Relaxed structures: Cd4SSe2Te

In Cd4SSe2Te, every Cd atom was replaced by Zn or Hg. Each began in the structure of Cd4SSe2Te, and the atoms and the lattice relaxed within its symmetry.

Cd4SSe2Te (P3m1), relaxed in PBEsol:
{"group": "P3m1", "cell": {"a": 4.325, "c": 14.16}, "sites": [["Cd", "1a", 0, 0, 0.2708], ["Cd", "1a", 0, 0, 0.7434], ["Cd", "1c", "2/3", "1/3", 0.4965], ["Cd", "1c", "2/3", "1/3", 0.9906], ["S", "1a", 0, 0, 0.4482], ["Se", "1a", 0, 0, 0.93], ["Se", "1c", "2/3", "1/3", 0.6832], ["Te", "1c", "2/3", "1/3", 0.189]]}

Hg4SSe2Te (P3m1), relaxed in PBEsol:
{"group": "P3m1", "cell": {"a": 4.354, "c": 14.289}, "sites": [["Hg", "1a", 0, 0, 0.2703], ["Hg", "1a", 0, 0, 0.7437], ["Hg", "1c", "2/3", "1/3", 0.496], ["Hg", "1c", "2/3", "1/3", 0.9922], ["S", "1a", 0, 0, 0.4473], ["Se", "1a", 0, 0, 0.9302], ["Se", "1c", "2/3", "1/3", 0.6829], ["Te", "1c", "2/3", "1/3", 0.1891]]}

Hg4SSe2Te (P3m1), held on the lattice of Cd4SSe2Te, relaxed in PBEsol:
{"group": "P3m1", "cell": {"a": 4.324, "c": 14.16}, "sites": [["Hg", "1a", 0, 0, 0.2707], ["Hg", "1a", 0, 0, 0.7433], ["Hg", "1c", "2/3", "1/3", 0.4954], ["Hg", "1c", "2/3", "1/3", 0.9919], ["S", "1a", 0, 0, 0.4482], ["Se", "1a", 0, 0, 0.9302], ["Se", "1c", "2/3", "1/3", 0.6829], ["Te", "1c", "2/3", "1/3", 0.189]]}
